Hexagonal CsCuTe from first principles

This crystal was built from KCuTe (P63/mmc) by replacing K by Cs.

Method
VASP relaxed the cell in r2SCAN, with PBE PAW potentials (Cu, Te, Cs_sv), a 500 eV cutoff, Gaussian smearing of 0.02 eV. That geometry also served for the hybrid HSE06 (VASP). A copy was also relaxed with PBEsol (VASP).

Computing times, on virtual CPUs of a shared Intel Xeon server
Method | k-points | One run
r2SCAN (VASP) | 6×6×3 | not given
PBEsol (VASP) | 6×6×3 | not given
MS2 (GPAW) | 6×6×3 | 2.1 min on 2 CPUs
HSE06 (VASP) | 4×4×2 | not given
HSE03 (VASP) | 4×4×2 | not given
One run is the wall time to compute the 6-atom cell from scratch, at fixed geometry with those k-points, plus any analysis of its bands, orbitals and charges, which differs between methods.

Spin-orbit coupling is left out of the properties listed below, though the crystal holds Te. For the thermal conductivity, force constants were fitted to randomly displaced supercells, with k-meshes of their own, for the phonons' Boltzmann equation with three-phonon, four-phonon and isotope scattering. The crystal is perfect, ordered and at its 0 K volume, and conduction and scattering by electrons are left out. With r2SCAN or PBEsol, half of about 90 measured crystals came within a fifth and nine in ten within a factor of 2, not counting the softest and most anharmonic, for which no value is given. Where no program gave Born charges under r2SCAN, PBEsol's were used, which in eleven tests changed a value by up to 4%. A learned potential lacks long-range dipole forces, and is typically 10 to 25% from DFT.

Structure
The crystal is hexagonal (P63/mmc). Its primitive cell in fractional coordinates:
a, b, c = 4.487, 4.487, 11.598 Å; α, β, γ = 90°, 90°, 120°
Cs 0 0 0
Cs 0 0 0.5
Cu 0.3333 0.6667 0.25
Cu 0.6667 0.3333 0.75
Te 0.3333 0.6667 0.75
Te 0.6667 0.3333 0.25

Properties
Property | r2SCAN | HSE06 | PBEsol
Band gap (eV) | 0.91 | 1.50 | 0.59
Formation energy (eV/atom) | −0.701 | n/a | −0.558
Volume per atom (Å³) | 33.70 | n/a | 32.33
Mean lattice thermal conductivity at 300 K (W/(m K)) | 2.02 | n/a | n/a

In r2SCAN the gap is nearly direct; the valence edge is mainly Cu d and Te p; the conduction edge is mainly Cs d and Cu p.

Stability
At 0 K, r2SCAN finds no imaginary vibration at the zone centre.